Relaxed structures: Mo3Ru5

Films of Mo3Ru5 with (11-20) faces were cut to different thicknesses. Each has the bulk's composition, and bare surfaces. The in-plane lattice was held at the bulk's, and all atoms relaxed.

Mo3Ru5 (P-6m2), relaxed in PBEsol:
{"group": "P-6m2", "cell": {"a": 2.727, "c": 17.459}, "sites": [["Mo", "1e", "2/3", "1/3", 0], ["Mo", "2i", "2/3", "1/3", 0.253], ["Ru", "1f", "2/3", "1/3", 0.5], ["Ru", "2h", "1/3", "2/3", 0.1262], ["Ru", "2h", "1/3", "2/3", 0.3789]]}

Mo3Ru5 (P-6m2), relaxed in r2SCAN+D3(BJ):
{"group": "P-6m2", "cell": {"a": 2.73, "c": 17.482}, "sites": [["Mo", "1e", "2/3", "1/3", 0], ["Mo", "2i", "2/3", "1/3", 0.2531], ["Ru", "1f", "2/3", "1/3", 0.5], ["Ru", "2h", "1/3", "2/3", 0.1262], ["Ru", "2h", "1/3", "2/3", 0.3789]]}

The (11-20) surface of Mo3Ru5 (P-6m2), 4.1 Å film, relaxed in r2SCAN:
24
Lattice="17.5451 0 0 0 4.7476 0 0 0 15.7275" pbc="T T F"
Ru 6.574 0.631 6.628
Ru 10.971 0.631 6.628
Ru 2.2 0.747 6.599
Ru 15.345 0.747 6.599
Mo 0 4.034 6.633
Mo 4.392 4.05 6.577
Mo 13.153 4.05 6.577
Ru 8.773 4.189 6.705
Mo 0 1.493 7.864
Mo 4.363 1.476 7.864
Mo 13.182 1.476 7.864
Ru 8.773 1.844 7.864
Ru 6.435 3.043 7.864
Ru 11.11 3.043 7.864
Ru 2.214 3.221 7.864
Ru 15.331 3.221 7.864
Ru 8.773 4.189 9.023
Ru 6.574 0.631 9.099
Ru 10.971 0.631 9.099
Ru 2.2 0.747 9.129
Ru 15.345 0.747 9.129
Mo 0 4.034 9.095
Mo 4.392 4.05 9.15
Mo 13.153 4.05 9.15

The (11-20) surface of Mo3Ru5 (P-6m2), 4.1 Å film, relaxed in PBEsol:
24
Lattice="17.4597 0 0 0 4.7237 0 0 0 15.7275" pbc="T T F"
Ru 6.54 0.634 6.632
Ru 10.92 0.634 6.632
Ru 2.183 0.749 6.603
Ru 15.277 0.749 6.603
Mo 0 4.012 6.627
Mo 4.372 4.027 6.58
Mo 13.088 4.027 6.58
Ru 8.73 4.141 6.705
Mo 0 1.502 7.864
Mo 4.341 1.481 7.864
Mo 13.119 1.481 7.864
Ru 8.73 1.798 7.864
Ru 6.423 3.032 7.864
Ru 11.037 3.032 7.864
Ru 2.197 3.207 7.864
Ru 15.263 3.207 7.864
Ru 8.73 4.141 9.023
Ru 6.54 0.634 9.096
Ru 10.92 0.634 9.096
Ru 2.183 0.749 9.124
Ru 15.277 0.749 9.124
Mo 0 4.012 9.101
Mo 4.372 4.027 9.147
Mo 13.088 4.027 9.147

The (11-20) surface of Mo3Ru5 (P-6m2), 5.5 Å film, relaxed in r2SCAN:
32
Lattice="17.5451 0 0 0 4.7476 0 0 0 17.0913" pbc="T T F"
Ru 2.172 0.751 6.619
Ru 15.373 0.751 6.619
Mo 0 4.073 6.596
Mo 4.329 4.115 6.584
Mo 13.216 4.115 6.584
Ru 6.586 0.571 6.729
Ru 10.959 0.571 6.729
Ru 8.773 4.1 6.791
Mo 0 1.595 7.829
Mo 4.368 1.591 7.818
Mo 13.177 1.591 7.818
Ru 8.773 1.698 7.8
Ru 6.512 3.022 7.794
Ru 11.033 3.022 7.794
Ru 2.173 3.207 7.832
Ru 15.372 3.207 7.832
Ru 6.512 0.648 9.297
Ru 11.033 0.648 9.297
Ru 2.173 0.834 9.259
Ru 15.372 0.834 9.259
Mo 0 3.968 9.262
Mo 4.368 3.965 9.273
Mo 13.177 3.965 9.273
Ru 8.773 4.072 9.291
Ru 8.773 1.726 10.301
Ru 6.586 2.945 10.362
Ru 10.959 2.945 10.362
Mo 0 1.699 10.495
Mo 4.329 1.741 10.507
Mo 13.216 1.741 10.507
Ru 2.172 3.125 10.473
Ru 15.373 3.125 10.473

The (11-20) surface of Mo3Ru5 (P-6m2), 5.5 Å film, relaxed in PBEsol:
32
Lattice="17.4597 0 0 0 4.7237 0 0 0 17.0913" pbc="T T F"
Ru 2.159 0.745 6.617
Ru 15.301 0.745 6.617
Mo 0 4.032 6.603
Mo 4.311 4.081 6.599
Mo 13.149 4.081 6.599
Ru 6.553 0.586 6.726
Ru 10.907 0.586 6.726
Ru 8.73 4.068 6.774
Mo 0 1.59 7.829
Mo 4.346 1.591 7.821
Mo 13.114 1.591 7.821
Ru 8.73 1.671 7.817
Ru 6.498 3.022 7.808
Ru 10.962 3.022 7.808
Ru 2.164 3.189 7.852
Ru 15.296 3.189 7.852
Ru 2.164 0.827 9.239
Ru 15.296 0.827 9.239
Ru 6.498 0.66 9.284
Ru 10.962 0.66 9.284
Mo 0 3.952 9.262
Mo 4.346 3.953 9.27
Ru 8.73 4.033 9.274
Mo 13.114 3.953 9.27
Ru 8.73 1.706 10.317
Ru 6.553 2.948 10.365
Ru 10.907 2.948 10.365
Mo 0 1.67 10.489
Mo 4.311 1.719 10.492
Mo 13.149 1.719 10.492
Ru 2.159 3.107 10.475
Ru 15.301 3.107 10.475

The (11-20) surface of Mo3Ru5 (P-6m2), 6.8 Å film, relaxed in r2SCAN:
40
Lattice="17.5451 0 0 0 4.7476 0 0 0 18.455" pbc="T T F"
Mo 0 4.049 6.544
Mo 4.391 4.089 6.538
Mo 13.154 4.089 6.538
Ru 2.18 0.729 6.584
Ru 6.587 0.659 6.635
Ru 10.958 0.659 6.635
Ru 15.365 0.729 6.584
Ru 8.773 4.104 6.761
Mo 0 1.521 7.796
Mo 4.398 1.522 7.795
Mo 13.148 1.522 7.795
Ru 6.489 3.098 7.841
Ru 11.056 3.098 7.841
Ru 2.175 3.19 7.828
Ru 15.37 3.19 7.828
Ru 8.773 1.694 7.864
Ru 2.165 0.839 9.228
Ru 6.559 0.784 9.228
Ru 10.987 0.784 9.228
Ru 15.381 0.839 9.228
Mo 4.406 3.948 9.228
Mo 13.139 3.948 9.228
Mo 0 3.953 9.228
Ru 8.773 3.974 9.228
Ru 8.773 1.694 10.591
Ru 6.489 3.098 10.614
Ru 11.056 3.098 10.614
Ru 2.175 3.19 10.627
Ru 15.37 3.19 10.627
Mo 0 1.521 10.659
Mo 4.398 1.522 10.66
Mo 13.148 1.522 10.66
Ru 8.773 4.104 11.694
Ru 6.587 0.659 11.82
Ru 10.958 0.659 11.82
Ru 2.18 0.729 11.871
Ru 15.365 0.729 11.871
Mo 0 4.049 11.911
Mo 4.391 4.089 11.917
Mo 13.154 4.089 11.917

The (11-20) surface of Mo3Ru5 (P-6m2), 6.8 Å film, relaxed in PBEsol:
40
Lattice="17.4597 0 0 0 4.7237 0 0 0 18.455" pbc="T T F"
Ru 2.174 0.72 6.599
Ru 6.56 0.677 6.647
Ru 10.9 0.677 6.647
Ru 15.285 0.72 6.599
Mo 0 4.017 6.557
Mo 4.378 4.06 6.552
Mo 13.082 4.06 6.552
Ru 8.73 4.054 6.755
Mo 0 1.518 7.802
Mo 4.376 1.524 7.801
Mo 13.083 1.524 7.801
Ru 2.172 3.172 7.839
Ru 15.288 3.172 7.839
Ru 8.73 1.668 7.865
Ru 6.479 3.094 7.854
Ru 10.981 3.094 7.854
Ru 2.159 0.836 9.228
Ru 6.536 0.779 9.228
Ru 10.924 0.779 9.228
Ru 15.301 0.836 9.228
Mo 0 3.934 9.228
Mo 4.382 3.935 9.228
Ru 8.73 3.939 9.228
Mo 13.078 3.935 9.228
Ru 8.73 1.668 10.59
Ru 6.479 3.094 10.601
Ru 10.981 3.094 10.601
Ru 2.172 3.172 10.616
Ru 15.288 3.172 10.616
Mo 0 1.518 10.653
Mo 4.376 1.524 10.654
Mo 13.083 1.524 10.654
Ru 8.73 4.054 11.7
Ru 6.56 0.677 11.808
Ru 10.9 0.677 11.808
Ru 2.174 0.72 11.856
Ru 15.285 0.72 11.856
Mo 0 4.017 11.898
Mo 4.378 4.06 11.904
Mo 13.082 4.06 11.904

The (11-20) surface of Mo3Ru5 (P-6m2), 6.8 Å film, relaxed in r2SCAN+D3(BJ):
40
Lattice="17.4815 0 0 0 4.729 0 0 0 18.455" pbc="T T F"
Mo 0 4.028 6.54
Mo 4.374 4.063 6.533
Mo 13.108 4.063 6.533
Ru 2.173 0.733 6.579
Ru 6.564 0.666 6.631
Ru 10.917 0.666 6.631
Ru 15.309 0.733 6.579
Ru 8.741 4.077 6.754
Mo 0 1.515 7.795
Mo 4.382 1.514 7.794
Mo 13.099 1.514 7.794
Ru 6.471 3.09 7.842
Ru 11.011 3.09 7.842
Ru 2.171 3.181 7.831
Ru 15.311 3.181 7.831
Ru 8.741 1.681 7.863
Ru 2.159 0.836 9.228
Ru 6.538 0.78 9.228
Ru 10.943 0.78 9.228
Ru 15.322 0.836 9.228
Mo 0 3.939 9.228
Mo 4.392 3.933 9.228
Mo 13.09 3.933 9.228
Ru 8.741 3.953 9.228
Ru 8.741 1.681 10.592
Ru 6.471 3.09 10.613
Ru 11.011 3.09 10.613
Ru 2.171 3.181 10.624
Ru 15.311 3.181 10.624
Mo 0 1.515 10.66
Mo 4.382 1.514 10.661
Mo 13.099 1.514 10.661
Ru 8.741 4.077 11.701
Ru 6.564 0.666 11.824
Ru 10.917 0.666 11.824
Ru 2.173 0.733 11.876
Ru 15.309 0.733 11.876
Mo 0 4.028 11.915
Mo 4.374 4.063 11.922
Mo 13.108 4.063 11.922
